Sn3SSe5 (P31m)

The starting structure is that of SnSe2 (P-3m1), with 1/6 of the Se replaced by S in one ordered arrangement.

VASP relaxed the cell in r2SCAN+D3(BJ), with PBE PAW potentials (S, Se, Sn_d), a 450 eV cutoff, Gaussian smearing of 0.02 eV. That geometry also served for the hybrid PBE0@PBE (GPAW). A copy was also relaxed with rev-vdW-DF2 (VASP).

Computing times, on virtual CPUs of a shared Intel Xeon server
Method | k-points | One run
r2SCAN+D3(BJ) (VASP) | 5×5×4 | not given
r2SCAN+D3(BJ) (GPAW) | 5×5×4 | 7.5 min on 8 CPUs
rev-vdW-DF2 (VASP) | 5×5×4 | not given
r2SCAN+rVV10 (VASP) | 5×5×4 | not given
PBE0@PBE (GPAW) | 3×3×3 | 2.7 min on 2 CPUs
One run is the wall time to compute the 9-atom cell from scratch, at fixed geometry with those k-points, plus any analysis of its bands, orbitals and charges, which differs between methods.

The PBE0@PBE k-mesh misses a band edge, which was reached by a step of 0.56 eV along the r2SCAN+D3(BJ) bands. The formation energy's elemental references include the S8 molecule.

{"space_group": "P31m (No. 157)", "abc_angstrom": [6.577, 6.577, 6.189], "angles": [90, 90, 120], "sites": [["S", "1a", 0, 0, 0.7658], ["Se", "3c", 0, 0.6662, 0.2527], ["Se", "2b", 0.3333, 0.6667, 0.742], ["Sn", "3c", 0, 0.3294, 0.9973]]}

Band gap (eV): r2SCAN+D3(BJ) gives 1.05, PBE0@PBE gives 2.14, rev-vdW-DF2 gives 0.44
Formation energy (eV/atom): r2SCAN+D3(BJ) gives −0.461, rev-vdW-DF2 gives −0.367
Volume per atom (Å³): r2SCAN+D3(BJ) gives 25.76, rev-vdW-DF2 gives 25.74
Harmonic-mean electron mass (m_e): r2SCAN+D3(BJ) gives 0.345, rev-vdW-DF2 gives 0.283

In r2SCAN+D3(BJ) the gap is indirect; the valence edge is mainly Se p; the conduction edge is mainly Sn s and Se p.

The measured optical gap is 1.406 eV at 300 K (Lin et al., 2021; on samples of about this composition whose sites are disordered; an optical onset is not the band gap), while PBE0@PBE gives 2.14 eV.

At 0 K, local-orbital LDA in the program SIESTA finds no imaginary vibration at the zone centre.